Relaxed structures: InSn5

Biaxial strain was applied to InSn5 in the (001) plane. Positive strain is tensile. Indices refer to the conventional cell of the ordered crystal (F222). On the tetragonal axes of the simpler crystal in which In and Sn aren't told apart, (001) is of the type {110}. The atoms and the rest of the lattice relaxed, so that the only stress is the imposed one.

InSn5 (F222), -2% biaxial strain in the (001) plane, relaxed in PBE (VASP):
{"group": "F222", "cell": {"a": 3.163, "b": 8.189, "c": 25.68}, "sites": [["In", "4a", 0, 0, 0], ["Sn", "4c", 0.25, 0.25, 0.25], ["Sn", "8g", 0, 0, 0.3335], ["Sn", "8h", 0.25, 0.25, 0.5842]]}

InSn5 (F222), -1% biaxial strain in the (001) plane, relaxed in PBE (VASP):
{"group": "F222", "cell": {"a": 3.195, "b": 8.273, "c": 25.438}, "sites": [["In", "4a", 0, 0, 0], ["Sn", "4c", 0.25, 0.25, 0.25], ["Sn", "8g", 0, 0, 0.3337], ["Sn", "8h", 0.25, 0.25, 0.584]]}

InSn5 (F222), +1% biaxial strain in the (001) plane, relaxed in PBE (VASP):
{"group": "F222", "cell": {"a": 3.26, "b": 8.44, "c": 25.006}, "sites": [["In", "4a", 0, 0, 0], ["Sn", "4c", 0.25, 0.25, 0.25], ["Sn", "8g", 0, 0, 0.334], ["Sn", "8h", 0.25, 0.25, 0.5837]]}

InSn5 (F222), +2% biaxial strain in the (001) plane, relaxed in PBE (VASP):
{"group": "F222", "cell": {"a": 3.292, "b": 8.524, "c": 24.801}, "sites": [["In", "4a", 0, 0, 0], ["Sn", "4c", 0.25, 0.25, 0.25], ["Sn", "8g", 0, 0, 0.3342], ["Sn", "8h", 0.25, 0.25, 0.5835]]}

InSn5 (F222), +2% biaxial strain in the (001) plane, other dimensions held, relaxed in PBE (VASP):
{"group": "F222", "cell": {"a": 3.292, "b": 8.524, "c": 25.223}, "sites": [["In", "4a", 0, 0, 0], ["Sn", "4c", 0.25, 0.25, 0.25], ["Sn", "8g", 0, 0, 0.334], ["Sn", "8h", 0.25, 0.25, 0.5841]]}
